Relaxed structures: Be2SnSiP4

Biaxial strain was applied to Be2SnSiP4 in the (001) plane. Positive strain is tensile. The atoms and the rest of the lattice relaxed, so that the only stress is the imposed one.

Be2SnSiP4 (I-4), relaxed in vdW-DF3-opt1 (Quantum ESPRESSO):
{"group": "I-4", "cell": {"a": 5.252, "c": 10.526}, "sites": [["Be", "2a", 0, 0, 0], ["Be", "2d", 0, 0.5, 0.75], ["P", "8g", 0.215, 0.2282, 0.8672], ["Si", "2c", 0, 0.5, 0.25], ["Sn", "2b", 0, 0, 0.5]]}

Be2SnSiP4 (I-4), relaxed in optB86b-vdW (VASP):
{"group": "I-4", "cell": {"a": 5.265, "c": 10.551}, "sites": [["Be", "2a", 0, 0, 0], ["Be", "2d", 0, 0.5, 0.75], ["P", "8g", 0.2158, 0.228, 0.8671], ["Si", "2c", 0, 0.5, 0.25], ["Sn", "2b", 0, 0, 0.5]]}

Be2SnSiP4 (I-4), +1% biaxial strain in the (001) plane, relaxed in r2SCAN (our DFT code):
{"group": "I-4", "cell": {"a": 5.315, "c": 10.46}, "sites": [["Be", "2a", 0, 0, 0], ["Be", "2d", 0, 0.5, 0.75], ["P", "8g", 0.2199, 0.2281, 0.8673], ["Si", "2c", 0, 0.5, 0.25], ["Sn", "2b", 0, 0, 0.5]]}

Be2SnSiP4 (I-4), +1% biaxial strain in the (001) plane, relaxed in PBEsol (our DFT code):
{"group": "I-4", "cell": {"a": 5.285, "c": 10.402}, "sites": [["Be", "2a", 0, 0, 0], ["Be", "2d", 0, 0.5, 0.75], ["P", "8g", 0.2162, 0.2279, 0.8671], ["Si", "2c", 0, 0.5, 0.25], ["Sn", "2b", 0, 0, 0.5]]}

Be2SnSiP4 (I-4), +1% biaxial strain in the (001) plane, relaxed in vdW-DF3-opt1 (Quantum ESPRESSO):
{"group": "I-4", "cell": {"a": 5.305, "c": 10.442}, "sites": [["Be", "2a", 0, 0, 0], ["Be", "2d", 0, 0.5, 0.75], ["P", "8g", 0.2161, 0.2281, 0.8672], ["Si", "2c", 0, 0.5, 0.25], ["Sn", "2b", 0, 0, 0.5]]}

Be2SnSiP4 (I-4), +1% biaxial strain in the (001) plane, relaxed in optB86b-vdW (VASP):
{"group": "I-4", "cell": {"a": 5.318, "c": 10.467}, "sites": [["Be", "2a", 0, 0, 0], ["Be", "2d", 0, 0.5, 0.75], ["P", "8g", 0.2169, 0.2279, 0.8671], ["Si", "2c", 0, 0.5, 0.25], ["Sn", "2b", 0, 0, 0.5]]}

Be2SnSiP4 (I-4), +2% biaxial strain in the (001) plane, relaxed in r2SCAN (our DFT code):
{"group": "I-4", "cell": {"a": 5.367, "c": 10.379}, "sites": [["Be", "2a", 0, 0, 0], ["Be", "2d", 0, 0.5, 0.75], ["P", "8g", 0.2211, 0.228, 0.8673], ["Si", "2c", 0, 0.5, 0.25], ["Sn", "2b", 0, 0, 0.5]]}

Be2SnSiP4 (I-4), +2% biaxial strain in the (001) plane, relaxed in PBEsol (our DFT code):
{"group": "I-4", "cell": {"a": 5.337, "c": 10.315}, "sites": [["Be", "2a", 0, 0, 0], ["Be", "2d", 0, 0.5, 0.75], ["P", "8g", 0.2174, 0.2278, 0.867], ["Si", "2c", 0, 0.5, 0.25], ["Sn", "2b", 0, 0, 0.5]]}

Be2SnSiP4 (I-4), +2% biaxial strain in the (001) plane, relaxed in vdW-DF3-opt1 (Quantum ESPRESSO):
{"group": "I-4", "cell": {"a": 5.357, "c": 10.356}, "sites": [["Be", "2a", 0, 0, 0], ["Be", "2d", 0, 0.5, 0.75], ["P", "8g", 0.2172, 0.228, 0.8671], ["Si", "2c", 0, 0.5, 0.25], ["Sn", "2b", 0, 0, 0.5]]}

Be2SnSiP4 (I-4), +2% biaxial strain in the (001) plane, relaxed in optB86b-vdW (VASP):
{"group": "I-4", "cell": {"a": 5.37, "c": 10.381}, "sites": [["Be", "2a", 0, 0, 0], ["Be", "2d", 0, 0.5, 0.75], ["P", "8g", 0.218, 0.2278, 0.8671], ["Si", "2c", 0, 0.5, 0.25], ["Sn", "2b", 0, 0, 0.5]]}

Be2SnSiP4 (I-4), +3% biaxial strain in the (001) plane, relaxed in r2SCAN (our DFT code):
{"group": "I-4", "cell": {"a": 5.42, "c": 10.297}, "sites": [["Be", "2a", 0, 0, 0], ["Be", "2d", 0, 0.5, 0.75], ["P", "8g", 0.2223, 0.2279, 0.8673], ["Si", "2c", 0, 0.5, 0.25], ["Sn", "2b", 0, 0, 0.5]]}

Be2SnSiP4 (I-4), +3% biaxial strain in the (001) plane, relaxed in PBEsol (our DFT code):
{"group": "I-4", "cell": {"a": 5.389, "c": 10.226}, "sites": [["Be", "2a", 0, 0, 0], ["Be", "2d", 0, 0.5, 0.75], ["P", "8g", 0.2186, 0.2277, 0.867], ["Si", "2c", 0, 0.5, 0.25], ["Sn", "2b", 0, 0, 0.5]]}

Be2SnSiP4 (I-4), +3% biaxial strain in the (001) plane, relaxed in vdW-DF3-opt1 (Quantum ESPRESSO):
{"group": "I-4", "cell": {"a": 5.41, "c": 10.269}, "sites": [["Be", "2a", 0, 0, 0], ["Be", "2d", 0, 0.5, 0.75], ["P", "8g", 0.2184, 0.2279, 0.8671], ["Si", "2c", 0, 0.5, 0.25], ["Sn", "2b", 0, 0, 0.5]]}

Be2SnSiP4 (I-4), +3% biaxial strain in the (001) plane, relaxed in optB86b-vdW (VASP):
{"group": "I-4", "cell": {"a": 5.423, "c": 10.294}, "sites": [["Be", "2a", 0, 0, 0], ["Be", "2d", 0, 0.5, 0.75], ["P", "8g", 0.2192, 0.2277, 0.8671], ["Si", "2c", 0, 0.5, 0.25], ["Sn", "2b", 0, 0, 0.5]]}

Be2SnSiP4 (I-4), +3% biaxial strain in the (001) plane, other dimensions held, relaxed in r2SCAN (our DFT code):
{"group": "I-4", "cell": {"a": 5.42, "c": 10.541}, "sites": [["Be", "2a", 0, 0, 0], ["Be", "2d", 0, 0.5, 0.75], ["P", "8g", 0.2231, 0.2281, 0.8674], ["Si", "2c", 0, 0.5, 0.25], ["Sn", "2b", 0, 0, 0.5]]}

Be2SnSiP4 (I-4), +3% biaxial strain in the (001) plane, other dimensions held, relaxed in PBEsol (our DFT code):
{"group": "I-4", "cell": {"a": 5.389, "c": 10.488}, "sites": [["Be", "2a", 0, 0, 0], ["Be", "2d", 0, 0.5, 0.75], ["P", "8g", 0.2195, 0.2279, 0.8672], ["Si", "2c", 0, 0.5, 0.25], ["Sn", "2b", 0, 0, 0.5]]}

Be2SnSiP4 (I-4), +3% biaxial strain in the (001) plane, other dimensions held, relaxed in vdW-DF3-opt1 (Quantum ESPRESSO):
{"group": "I-4", "cell": {"a": 5.41, "c": 10.526}, "sites": [["Be", "2a", 0, 0, 0], ["Be", "2d", 0, 0.5, 0.75], ["P", "8g", 0.2191, 0.2281, 0.8673], ["Si", "2c", 0, 0.5, 0.25], ["Sn", "2b", 0, 0, 0.5]]}

Be2SnSiP4 (I-4), +3% biaxial strain in the (001) plane, other dimensions held, relaxed in optB86b-vdW (VASP):
{"group": "I-4", "cell": {"a": 5.423, "c": 10.551}, "sites": [["Be", "2a", 0, 0, 0], ["Be", "2d", 0, 0.5, 0.75], ["P", "8g", 0.2199, 0.2279, 0.8672], ["Si", "2c", 0, 0.5, 0.25], ["Sn", "2b", 0, 0, 0.5]]}
